Relaxed structures: In6As5N

In In6As5N, one In atom in 18 (site 2 of 3) was replaced by Al, Ga or Sn. All runs used one cell of 36 atoms, in which the atoms and the lattice relaxed.

In6As5N (P31m), relaxed in PBEsol (Quantum ESPRESSO):
{"group": "P31m", "cell": {"a": 7.188, "c": 6.809}, "sites": [["As", "2b", "1/3", "2/3", 0.8785], ["As", "3c", 0, 0.6847, 0.3753], ["In", "1a", 0, 0, 0.5641], ["In", "2b", "1/3", "2/3", 0.4927], ["In", "3c", 0, 0.7114, 0.9883], ["N", "1a", 0, 0, 0.8828]]}

In6As5N (P31m), relaxed in LDA (CP2K):
{"group": "P31m", "cell": {"a": 7.155, "c": 6.783}, "sites": [["As", "2b", "1/3", "2/3", 0.8782], ["As", "3c", 0, 0.6843, 0.3754], ["In", "1a", 0, 0, 0.5626], ["In", "2b", "1/3", "2/3", 0.493], ["In", "3c", 0, 0.7106, 0.9887], ["N", "1a", 0, 0, 0.8825]]}

Al substituting for In (site 2 of 3) in In6As5N (P31m), 1 in 18, relaxed in r2SCAN (VASP):
{"group": "R3m", "cell": {"a": 12.482, "c": 20.38}, "sites": [["Al", "3a", 0, 0, 0.6351], ["As", "9b", 0.0996, 0.1991, 0.5748], ["As", "9b", 0.105, 0.2099, 0.2367], ["As", "9b", 0.1051, 0.2103, 0.9006], ["As", "18c", 0.0019, 0.3347, 0.0709], ["In", "3a", 0, 0, 0.3001], ["In", "3a", 0, 0, 0.9639], ["In", "9b", 0.0959, 0.1919, 0.4441], ["In", "9b", 0.0961, 0.1923, 0.1075], ["In", "9b", 0.0963, 0.1925, 0.7699], ["In", "18c", 0.0005, 0.3326, 0.6082], ["N", "3a", 0, 0, 0.071], ["N", "3a", 0, 0, 0.407], ["N", "3a", 0, 0, 0.728]]}

Al substituting for In (site 2 of 3) in In6As5N (P31m), 1 in 18, relaxed in PBEsol (Quantum ESPRESSO):
{"group": "R3m", "cell": {"a": 12.409, "c": 20.265}, "sites": [["Al", "3a", 0, 0, 0.6357], ["As", "9b", 0.0994, 0.1988, 0.5746], ["As", "9b", 0.1046, 0.2092, 0.2365], ["As", "9b", 0.1048, 0.2097, 0.9004], ["As", "18c", 0.0019, 0.3347, 0.0709], ["In", "3a", 0, 0, 0.3009], ["In", "3a", 0, 0, 0.9645], ["In", "9b", 0.0958, 0.1915, 0.4439], ["In", "9b", 0.0959, 0.1918, 0.1073], ["In", "9b", 0.096, 0.1921, 0.7698], ["In", "18c", 0.0005, 0.3327, 0.608], ["N", "3a", 0, 0, 0.0712], ["N", "3a", 0, 0, 0.4074], ["N", "3a", 0, 0, 0.7292]]}

Al substituting for In (site 2 of 3) in In6As5N (P31m), 1 in 18, relaxed in LDA (CP2K):
{"group": "R3m", "cell": {"a": 12.349, "c": 20.181}, "sites": [["Al", "3a", 0, 0, 0.6357], ["As", "9b", 0.0992, 0.1984, 0.5747], ["As", "9b", 0.1048, 0.2095, 0.2366], ["As", "9b", 0.105, 0.2099, 0.9005], ["As", "18c", 0.0019, 0.3347, 0.0708], ["In", "3a", 0, 0, 0.3003], ["In", "3a", 0, 0, 0.964], ["In", "9b", 0.096, 0.1921, 0.444], ["In", "9b", 0.0962, 0.1924, 0.1074], ["In", "9b", 0.0962, 0.1925, 0.7701], ["In", "18c", 0.0006, 0.3325, 0.608], ["N", "3a", 0, 0, 0.0711], ["N", "3a", 0, 0, 0.4072], ["N", "3a", 0, 0, 0.7288]]}

Ga substituting for In (site 2 of 3) in In6As5N (P31m), 1 in 18, relaxed in r2SCAN (VASP):
{"group": "R3m", "cell": {"a": 12.485, "c": 20.407}, "sites": [["As", "9b", 0.1003, 0.2005, 0.9075], ["As", "9b", 0.105, 0.21, 0.5699], ["As", "9b", 0.1052, 0.2104, 0.2342], ["As", "18c", 0.0016, 0.3346, 0.4043], ["Ga", "3a", 0, 0, 0.9662], ["In", "3a", 0, 0, 0.2973], ["In", "3a", 0, 0, 0.6331], ["In", "9b", 0.0959, 0.1918, 0.7769], ["In", "9b", 0.0962, 0.1923, 0.1036], ["In", "9b", 0.0962, 0.1924, 0.4408], ["In", "18c", 0.0002, 0.3327, 0.9418], ["N", "3a", 0, 0, 0.0634], ["N", "3a", 0, 0, 0.4044], ["N", "3a", 0, 0, 0.74]]}

Ga substituting for In (site 2 of 3) in In6As5N (P31m), 1 in 18, relaxed in PBEsol (Quantum ESPRESSO):
{"group": "R3m", "cell": {"a": 12.412, "c": 20.286}, "sites": [["As", "9b", 0.1001, 0.2002, 0.9075], ["As", "9b", 0.1046, 0.2093, 0.5699], ["As", "9b", 0.1048, 0.2097, 0.234], ["As", "18c", 0.0017, 0.3346, 0.4043], ["Ga", "3a", 0, 0, 0.9668], ["In", "3a", 0, 0, 0.298], ["In", "3a", 0, 0, 0.634], ["In", "9b", 0.0957, 0.1915, 0.7769], ["In", "9b", 0.0959, 0.1918, 0.4406], ["In", "9b", 0.0959, 0.1919, 0.1034], ["In", "18c", 0.0002, 0.3328, 0.9416], ["N", "3a", 0, 0, 0.0639], ["N", "3a", 0, 0, 0.4046], ["N", "3a", 0, 0, 0.7404]]}

Ga substituting for In (site 2 of 3) in In6As5N (P31m), 1 in 18, relaxed in LDA (CP2K):
{"group": "R3m", "cell": {"a": 12.352, "c": 20.206}, "sites": [["As", "9b", 0.1, 0.2001, 0.9075], ["As", "9b", 0.1048, 0.2096, 0.5698], ["As", "9b", 0.105, 0.21, 0.2341], ["As", "18c", 0.0016, 0.3346, 0.4042], ["Ga", "3a", 0, 0, 0.9665], ["In", "3a", 0, 0, 0.2975], ["In", "3a", 0, 0, 0.6334], ["In", "9b", 0.096, 0.192, 0.777], ["In", "9b", 0.0961, 0.1923, 0.1037], ["In", "9b", 0.0962, 0.1924, 0.4407], ["In", "18c", 0.0003, 0.3327, 0.9417], ["N", "3a", 0, 0, 0.0637], ["N", "3a", 0, 0, 0.4045], ["N", "3a", 0, 0, 0.7402]]}

Sn substituting for In (site 2 of 3) in In6As5N (P31m), 1 in 18, relaxed in r2SCAN (VASP):
{"group": "R3m", "cell": {"a": 12.561, "c": 20.523}, "sites": [["As", "9b", 0.105, 0.2101, 0.236], ["As", "9b", 0.1058, 0.2116, 0.5702], ["As", "9b", 0.1065, 0.213, 0.9028], ["As", "18c", 0.0003, 0.3325, 0.4051], ["In", "3a", 0, 0, 0.2987], ["In", "3a", 0, 0, 0.631], ["In", "9b", 0.096, 0.1921, 0.4411], ["In", "9b", 0.0963, 0.1927, 0.7721], ["In", "9b", 0.0968, 0.1935, 0.1065], ["In", "18c", 0.0019, 0.3341, 0.2766], ["N", "3a", 0, 0, 0.068], ["N", "3a", 0, 0, 0.4055], ["N", "3a", 0, 0, 0.7382], ["Sn", "3a", 0, 0, 0.9624]]}

Sn substituting for In (site 2 of 3) in In6As5N (P31m), 1 in 18, relaxed in PBEsol (Quantum ESPRESSO):
{"group": "R3m", "cell": {"a": 12.496, "c": 20.374}, "sites": [["As", "9b", 0.1046, 0.2091, 0.2357], ["As", "9b", 0.1055, 0.211, 0.5703], ["As", "9b", 0.1068, 0.2136, 0.9028], ["As", "18c", 0.0004, 0.3324, 0.4054], ["In", "3a", 0, 0, 0.2994], ["In", "3a", 0, 0, 0.6317], ["In", "9b", 0.0958, 0.1916, 0.4411], ["In", "9b", 0.0961, 0.1922, 0.772], ["In", "9b", 0.0964, 0.1928, 0.1059], ["In", "18c", 0.0023, 0.3341, 0.2764], ["N", "3a", 0, 0, 0.068], ["N", "3a", 0, 0, 0.4059], ["N", "3a", 0, 0, 0.7386], ["Sn", "3a", 0, 0, 0.9621]]}

Sn substituting for In (site 2 of 3) in In6As5N (P31m), 1 in 18, relaxed in LDA (CP2K):
{"group": "R3m", "cell": {"a": 12.436, "c": 20.274}, "sites": [["As", "9b", 0.1046, 0.2092, 0.9022], ["As", "9b", 0.1056, 0.2111, 0.237], ["As", "9b", 0.1065, 0.213, 0.5699], ["As", "18c", 0.0005, 0.3325, 0.0721], ["In", "3a", 0, 0, 0.298], ["In", "3a", 0, 0, 0.9655], ["In", "9b", 0.096, 0.1921, 0.1079], ["In", "9b", 0.0963, 0.1927, 0.4391], ["In", "9b", 0.0965, 0.193, 0.7723], ["In", "18c", 0.0024, 0.3341, 0.9432], ["N", "3a", 0, 0, 0.0725], ["N", "3a", 0, 0, 0.4053], ["N", "3a", 0, 0, 0.7333], ["Sn", "3a", 0, 0, 0.6279]]}
